Relaxed structures: C2Cl16Si6

Hydrostatic pressure was applied to C2Cl16Si6. The atoms and the lattice relaxed at each pressure.

C2Cl16Si6 (P-1), relaxed in r2SCAN+D3(BJ):
{"group": "P-1", "cell": {"a": 8.466, "b": 8.904, "c": 9.052, "alpha": 95.27, "beta": 116.06, "gamma": 101.9}, "sites": [["C", "2i", 0.0898, 0.6414, 0.6219], ["Cl", "2i", 0.0933, 0.3152, 0.779], ["Cl", "2i", 0.0985, 0.107, 0.2778], ["Cl", "2i", 0.1671, 0.4517, 0.1933], ["Cl", "2i", 0.2353, 0.7912, 0.0152], ["Cl", "2i", 0.2843, 0.0147, 0.6994], ["Cl", "2i", 0.3511, 0.4191, 0.6101], ["Cl", "2i", 0.3701, 0.7826, 0.4697], ["Cl", "2i", 0.4718, 0.2251, 0.1336], ["Si", "2i", 0.0174, 0.7141, 0.7814], ["Si", "2i", 0.1101, 0.4305, 0.6017], ["Si", "2i", 0.3065, 0.7933, 0.661]]}

C2Cl16Si6 (P-1), relaxed in r2SCAN+rVV10:
{"group": "P-1", "cell": {"a": 8.431, "b": 8.869, "c": 9.011, "alpha": 95.1, "beta": 116.0, "gamma": 102.01}, "sites": [["C", "2i", 0.0901, 0.6419, 0.622], ["Cl", "2i", 0.0932, 0.314, 0.7803], ["Cl", "2i", 0.0999, 0.1061, 0.2778], ["Cl", "2i", 0.1679, 0.4528, 0.1925], ["Cl", "2i", 0.2357, 0.7922, 0.0165], ["Cl", "2i", 0.2852, 0.0166, 0.6998], ["Cl", "2i", 0.3525, 0.4193, 0.6102], ["Cl", "2i", 0.3716, 0.7845, 0.4688], ["Cl", "2i", 0.4701, 0.2246, 0.1328], ["Si", "2i", 0.0171, 0.7145, 0.782], ["Si", "2i", 0.1105, 0.4302, 0.6022], ["Si", "2i", 0.3076, 0.7945, 0.6611]]}

C2Cl16Si6 (P-1), relaxed in HSE06+D3(BJ):
{"group": "P-1", "cell": {"a": 8.444, "b": 8.877, "c": 9.016, "alpha": 95.27, "beta": 115.96, "gamma": 102.01}, "sites": [["C", "2i", 0.0895, 0.6414, 0.6215], ["Cl", "2i", 0.0928, 0.3154, 0.7796], ["Cl", "2i", 0.0995, 0.1069, 0.2788], ["Cl", "2i", 0.1679, 0.4519, 0.1937], ["Cl", "2i", 0.2342, 0.7921, 0.0144], ["Cl", "2i", 0.2841, 0.0146, 0.6997], ["Cl", "2i", 0.3508, 0.4196, 0.6104], ["Cl", "2i", 0.3703, 0.7832, 0.4695], ["Cl", "2i", 0.4725, 0.2254, 0.1336], ["Si", "2i", 0.0165, 0.7143, 0.7806], ["Si", "2i", 0.1098, 0.4306, 0.6022], ["Si", "2i", 0.3063, 0.7932, 0.661]]}

C2Cl16Si6 (P-1), at 1.5 GPa, relaxed in r2SCAN+D3(BJ):
{"group": "P-1", "cell": {"a": 8.222, "b": 8.626, "c": 8.775, "alpha": 94.84, "beta": 116.7, "gamma": 101.4}, "sites": [["C", "2i", 0.0908, 0.6456, 0.6229], ["Cl", "2i", 0.0998, 0.3143, 0.7924], ["Cl", "2i", 0.1038, 0.0952, 0.2709], ["Cl", "2i", 0.1723, 0.4528, 0.192], ["Cl", "2i", 0.2426, 0.7942, 0.028], ["Cl", "2i", 0.2825, 0.0263, 0.6988], ["Cl", "2i", 0.3629, 0.4172, 0.6169], ["Cl", "2i", 0.3746, 0.7917, 0.4644], ["Cl", "2i", 0.4599, 0.2201, 0.1256], ["Si", "2i", 0.017, 0.7195, 0.7864], ["Si", "2i", 0.115, 0.4297, 0.6071], ["Si", "2i", 0.3107, 0.8003, 0.6615]]}

C2Cl16Si6 (P-1), at 1.5 GPa, relaxed in r2SCAN+rVV10:
{"group": "P-1", "cell": {"a": 8.205, "b": 8.609, "c": 8.755, "alpha": 94.75, "beta": 116.65, "gamma": 101.46}, "sites": [["C", "2i", 0.091, 0.6458, 0.6232], ["Cl", "2i", 0.0989, 0.3133, 0.7928], ["Cl", "2i", 0.1045, 0.0946, 0.2708], ["Cl", "2i", 0.1728, 0.4534, 0.1917], ["Cl", "2i", 0.2429, 0.7949, 0.0289], ["Cl", "2i", 0.2831, 0.0273, 0.699], ["Cl", "2i", 0.3635, 0.4171, 0.617], ["Cl", "2i", 0.3759, 0.7924, 0.4643], ["Cl", "2i", 0.4589, 0.2199, 0.1247], ["Si", "2i", 0.0169, 0.7198, 0.7868], ["Si", "2i", 0.115, 0.4293, 0.6073], ["Si", "2i", 0.3115, 0.8008, 0.6618]]}

C2Cl16Si6 (P-1), at 1.5 GPa, relaxed in HSE06+D3(BJ):
{"group": "P-1", "cell": {"a": 8.198, "b": 8.597, "c": 8.744, "alpha": 94.83, "beta": 116.64, "gamma": 101.46}, "sites": [["C", "2i", 0.0905, 0.6454, 0.6227], ["Cl", "2i", 0.099, 0.3139, 0.7926], ["Cl", "2i", 0.1048, 0.0953, 0.2722], ["Cl", "2i", 0.173, 0.453, 0.1923], ["Cl", "2i", 0.2417, 0.7951, 0.0272], ["Cl", "2i", 0.2827, 0.026, 0.6996], ["Cl", "2i", 0.3626, 0.4173, 0.6171], ["Cl", "2i", 0.375, 0.7917, 0.4648], ["Cl", "2i", 0.4603, 0.221, 0.1251], ["Si", "2i", 0.0162, 0.7196, 0.7856], ["Si", "2i", 0.1147, 0.4295, 0.6074], ["Si", "2i", 0.3107, 0.7999, 0.662]]}

C2Cl16Si6 (P-1), at 3 GPa, relaxed in r2SCAN+D3(BJ):
{"group": "P-1", "cell": {"a": 8.089, "b": 8.475, "c": 8.616, "alpha": 94.53, "beta": 116.92, "gamma": 101.29}, "sites": [["C", "2i", 0.0914, 0.6474, 0.6239], ["Cl", "2i", 0.0982, 0.3115, 0.7974], ["Cl", "2i", 0.1071, 0.0895, 0.2678], ["Cl", "2i", 0.1758, 0.4542, 0.192], ["Cl", "2i", 0.2457, 0.7964, 0.0346], ["Cl", "2i", 0.2819, 0.0314, 0.6982], ["Cl", "2i", 0.3684, 0.4161, 0.6217], ["Cl", "2i", 0.3801, 0.7953, 0.4638], ["Cl", "2i", 0.4542, 0.2187, 0.1194], ["Si", "2i", 0.0165, 0.7222, 0.7888], ["Si", "2i", 0.1162, 0.4286, 0.6098], ["Si", "2i", 0.3137, 0.8031, 0.6629]]}

C2Cl16Si6 (P-1), at 3 GPa, relaxed in r2SCAN+rVV10:
{"group": "P-1", "cell": {"a": 8.079, "b": 8.465, "c": 8.607, "alpha": 94.55, "beta": 116.96, "gamma": 101.26}, "sites": [["C", "2i", 0.0915, 0.6477, 0.624], ["Cl", "2i", 0.0986, 0.3117, 0.7982], ["Cl", "2i", 0.1073, 0.0887, 0.2666], ["Cl", "2i", 0.1759, 0.4544, 0.1919], ["Cl", "2i", 0.2467, 0.7965, 0.0357], ["Cl", "2i", 0.2808, 0.0322, 0.6972], ["Cl", "2i", 0.3692, 0.4164, 0.6219], ["Cl", "2i", 0.3804, 0.7957, 0.4634], ["Cl", "2i", 0.4533, 0.2176, 0.1189], ["Si", "2i", 0.0167, 0.7226, 0.7894], ["Si", "2i", 0.1166, 0.4287, 0.6101], ["Si", "2i", 0.3138, 0.8037, 0.6627]]}

C2Cl16Si6 (P-1), at 3 GPa, relaxed in HSE06+D3(BJ):
{"group": "P-1", "cell": {"a": 8.063, "b": 8.445, "c": 8.584, "alpha": 94.54, "beta": 116.9, "gamma": 101.3}, "sites": [["C", "2i", 0.091, 0.6472, 0.6237], ["Cl", "2i", 0.0984, 0.3114, 0.798], ["Cl", "2i", 0.1083, 0.0895, 0.2687], ["Cl", "2i", 0.1763, 0.4545, 0.1921], ["Cl", "2i", 0.2452, 0.7971, 0.0341], ["Cl", "2i", 0.2812, 0.0312, 0.6984], ["Cl", "2i", 0.3685, 0.4165, 0.6217], ["Cl", "2i", 0.3799, 0.7952, 0.4638], ["Cl", "2i", 0.4546, 0.2193, 0.119], ["Si", "2i", 0.0157, 0.7223, 0.7882], ["Si", "2i", 0.1163, 0.4286, 0.6103], ["Si", "2i", 0.3135, 0.8028, 0.6631]]}

C2Cl16Si6 (P-1), at 4.5 GPa, relaxed in r2SCAN+D3(BJ):
{"group": "P-1", "cell": {"a": 7.996, "b": 8.367, "c": 8.517, "alpha": 94.59, "beta": 117.37, "gamma": 100.98}, "sites": [["C", "2i", 0.0917, 0.6493, 0.6244], ["Cl", "2i", 0.0992, 0.3123, 0.8019], ["Cl", "2i", 0.1075, 0.0838, 0.2618], ["Cl", "2i", 0.1777, 0.454, 0.1932], ["Cl", "2i", 0.2509, 0.7959, 0.0405], ["Cl", "2i", 0.2764, 0.0351, 0.6936], ["Cl", "2i", 0.3735, 0.4164, 0.6262], ["Cl", "2i", 0.3829, 0.7972, 0.4633], ["Cl", "2i", 0.4495, 0.2142, 0.1148], ["Si", "2i", 0.0173, 0.7248, 0.7912], ["Si", "2i", 0.1181, 0.4288, 0.6122], ["Si", "2i", 0.3147, 0.8059, 0.6629]]}

C2Cl16Si6 (P-1), at 4.5 GPa, relaxed in r2SCAN+rVV10:
{"group": "P-1", "cell": {"a": 7.993, "b": 8.36, "c": 8.517, "alpha": 94.72, "beta": 117.54, "gamma": 100.88}, "sites": [["C", "2i", 0.0919, 0.6499, 0.6245], ["Cl", "2i", 0.0999, 0.3134, 0.8029], ["Cl", "2i", 0.1063, 0.0822, 0.2594], ["Cl", "2i", 0.1778, 0.4534, 0.1939], ["Cl", "2i", 0.2528, 0.795, 0.0421], ["Cl", "2i", 0.2744, 0.0359, 0.6916], ["Cl", "2i", 0.3747, 0.4167, 0.6272], ["Cl", "2i", 0.3835, 0.7973, 0.4634], ["Cl", "2i", 0.4482, 0.2119, 0.1138], ["Si", "2i", 0.0181, 0.7255, 0.7919], ["Si", "2i", 0.1187, 0.4291, 0.6128], ["Si", "2i", 0.3147, 0.8067, 0.6627]]}

C2Cl16Si6 (P-1), at 4.5 GPa, relaxed in HSE06+D3(BJ):
{"group": "P-1", "cell": {"a": 7.97, "b": 8.335, "c": 8.488, "alpha": 94.63, "beta": 117.42, "gamma": 100.96}, "sites": [["C", "2i", 0.0914, 0.6493, 0.6241], ["Cl", "2i", 0.0999, 0.3127, 0.803], ["Cl", "2i", 0.1079, 0.0833, 0.262], ["Cl", "2i", 0.1781, 0.454, 0.1936], ["Cl", "2i", 0.2512, 0.7961, 0.0402], ["Cl", "2i", 0.2755, 0.0351, 0.6935], ["Cl", "2i", 0.374, 0.4168, 0.6266], ["Cl", "2i", 0.3827, 0.7972, 0.4631], ["Cl", "2i", 0.4494, 0.2142, 0.1145], ["Si", "2i", 0.017, 0.7251, 0.7907], ["Si", "2i", 0.1185, 0.429, 0.6129], ["Si", "2i", 0.3145, 0.8059, 0.6629]]}
